Relaxed structures: CrAlO2Cl2

A uniaxial stress strained CrAlO2Cl2 along [010]. Positive strain is tensile. Indices refer to the conventional cell of the ordered crystal (Pmm2). The atoms and the rest of the lattice relaxed, so that the only stress is the imposed one.

CrAlO2Cl2 (Pmm2), spin-polarized, relaxed in LDA+U (SIESTA):
{"group": "Pmm2", "cell": {"a": 3.133, "b": 3.751, "c": 7.482}, "sites": [["Al", "1a", 0, 0, 0.8914], ["Cl", "1b", 0, 0.5, 0.3386], ["Cl", "1c", 0.5, 0, 0.6678], ["Cr", "1d", 0.5, 0.5, 0.1129], ["O", "1b", 0, 0.5, 0.9415], ["O", "1c", 0.5, 0, 0.0478]]}

CrAlO2Cl2 (Pmm2), -1.5% uniaxial strain along [010], spin-polarized, relaxed in rev-vdW-DF2 (VASP):
{"group": "Pmm2", "cell": {"a": 3.171, "b": 3.714, "c": 7.774}, "sites": [["Al", "1a", 0, 0, 0.8938], ["Cl", "1b", 0, 0.5, 0.3279], ["Cl", "1c", 0.5, 0, 0.677], ["Cr", "1d", 0.5, 0.5, 0.1112], ["O", "1b", 0, 0.5, 0.9451], ["O", "1c", 0.5, 0, 0.0452]]}

CrAlO2Cl2 (Pmm2), -1.5% uniaxial strain along [010], spin-polarized, relaxed in LDA+U (SIESTA):
{"group": "Pmm2", "cell": {"a": 3.142, "b": 3.695, "c": 7.513}, "sites": [["Al", "1a", 0, 0, 0.8903], ["Cl", "1b", 0, 0.5, 0.3384], ["Cl", "1c", 0.5, 0, 0.6682], ["Cr", "1d", 0.5, 0.5, 0.1141], ["O", "1b", 0, 0.5, 0.9422], ["O", "1c", 0.5, 0, 0.0469]]}

CrAlO2Cl2 (Pmm2), +1.5% uniaxial strain along [010], spin-polarized, relaxed in rev-vdW-DF2 (VASP):
{"group": "Pmm2", "cell": {"a": 3.15, "b": 3.827, "c": 7.719}, "sites": [["Al", "1a", 0, 0, 0.8957], ["Cl", "1b", 0, 0.5, 0.3285], ["Cl", "1c", 0.5, 0, 0.6764], ["Cr", "1d", 0.5, 0.5, 0.109], ["O", "1b", 0, 0.5, 0.9438], ["O", "1c", 0.5, 0, 0.0465]]}

CrAlO2Cl2 (Pmm2), +1.5% uniaxial strain along [010], spin-polarized, relaxed in LDA+U (SIESTA):
{"group": "Pmm2", "cell": {"a": 3.124, "b": 3.807, "c": 7.45}, "sites": [["Al", "1a", 0, 0, 0.8923], ["Cl", "1b", 0, 0.5, 0.3392], ["Cl", "1c", 0.5, 0, 0.6672], ["Cr", "1d", 0.5, 0.5, 0.1121], ["O", "1b", 0, 0.5, 0.9406], ["O", "1c", 0.5, 0, 0.0486]]}

CrAlO2Cl2 (Pmm2), +3% uniaxial strain along [010], spin-polarized, relaxed in rev-vdW-DF2 (VASP):
{"group": "Pmm2", "cell": {"a": 3.14, "b": 3.884, "c": 7.686}, "sites": [["Al", "1a", 0, 0, 0.8964], ["Cl", "1b", 0, 0.5, 0.3294], ["Cl", "1c", 0.5, 0, 0.6759], ["Cr", "1d", 0.5, 0.5, 0.1082], ["O", "1b", 0, 0.5, 0.9431], ["O", "1c", 0.5, 0, 0.0469]]}

CrAlO2Cl2 (Pmm2), +3% uniaxial strain along [010], spin-polarized, relaxed in LDA+U (SIESTA):
{"group": "Pmm2", "cell": {"a": 3.115, "b": 3.864, "c": 7.417}, "sites": [["Al", "1a", 0, 0, 0.893], ["Cl", "1b", 0, 0.5, 0.3399], ["Cl", "1c", 0.5, 0, 0.6666], ["Cr", "1d", 0.5, 0.5, 0.1113], ["O", "1b", 0, 0.5, 0.94], ["O", "1c", 0.5, 0, 0.0492]]}

CrAlO2Cl2 (Pmm2), +3% uniaxial strain along [010], other dimensions held, spin-polarized, relaxed in rev-vdW-DF2 (VASP):
{"group": "Pmm2", "cell": {"a": 3.16, "b": 3.884, "c": 7.745}, "sites": [["Al", "1a", 0, 0, 0.8974], ["Cl", "1b", 0, 0.5, 0.3263], ["Cl", "1c", 0.5, 0, 0.6786], ["Cr", "1d", 0.5, 0.5, 0.1073], ["O", "1b", 0, 0.5, 0.9441], ["O", "1c", 0.5, 0, 0.0463]]}

CrAlO2Cl2 (Pmm2), +3% uniaxial strain along [010], other dimensions held, spin-polarized, relaxed in LDA+U (SIESTA):
{"group": "Pmm2", "cell": {"a": 3.132, "b": 3.864, "c": 7.486}, "sites": [["Al", "1a", 0, 0, 0.894], ["Cl", "1b", 0, 0.5, 0.3365], ["Cl", "1c", 0.5, 0, 0.6697], ["Cr", "1d", 0.5, 0.5, 0.1103], ["O", "1b", 0, 0.5, 0.9411], ["O", "1c", 0.5, 0, 0.0485]]}
